Relaxed structures: KLiAu2S2

Biaxial strain was applied to KLiAu2S2 in the (001) plane. Positive strain is tensile. Indices refer to the conventional cell of the ordered crystal (Amm2). The atoms and the rest of the lattice relaxed, so that the only stress is the imposed one.

KLiAu2S2 (Amm2), -0.8% biaxial strain in the (001) plane, relaxed in PBE (doubtful):
{"group": "Amm2", "cell": {"a": 6.38, "b": 5.824, "c": 8.515}, "sites": [["Au", "4c", 0.2507, 0, 0.0229], ["K", "2a", 0, 0, 0.6252], ["Li", "2b", 0.5, 0, 0.2808], ["S", "2a", 0, 0, 0.2247], ["S", "2b", 0.5, 0, 0.8236]]}

KLiAu2S2 (Amm2), +0.8% biaxial strain in the (001) plane, relaxed in PBE (doubtful):
{"group": "Amm2", "cell": {"a": 6.483, "b": 5.918, "c": 8.39}, "sites": [["Au", "4c", 0.2507, 0, 0.0227], ["K", "2a", 0, 0, 0.6266], ["Li", "2b", 0.5, 0, 0.2808], ["S", "2a", 0, 0, 0.2238], ["S", "2b", 0.5, 0, 0.8234]]}

KLiAu2S2 (Amm2), +1.6% biaxial strain in the (001) plane, relaxed in PBE (doubtful):
{"group": "Amm2", "cell": {"a": 6.534, "b": 5.965, "c": 8.326}, "sites": [["Au", "4c", 0.2507, 0, 0.0226], ["K", "2a", 0, 0, 0.6272], ["Li", "2b", 0.5, 0, 0.2809], ["S", "2a", 0, 0, 0.2234], ["S", "2b", 0.5, 0, 0.8234]]}

KLiAu2S2 (Amm2), +1.6% biaxial strain in the (001) plane, other dimensions held, relaxed in PBE (doubtful):
{"group": "Amm2", "cell": {"a": 6.534, "b": 5.965, "c": 8.452}, "sites": [["Au", "4c", 0.2507, 0, 0.0232], ["K", "2a", 0, 0, 0.6271], ["Li", "2b", 0.5, 0, 0.2784], ["S", "2a", 0, 0, 0.2212], ["S", "2b", 0.5, 0, 0.8268]]}
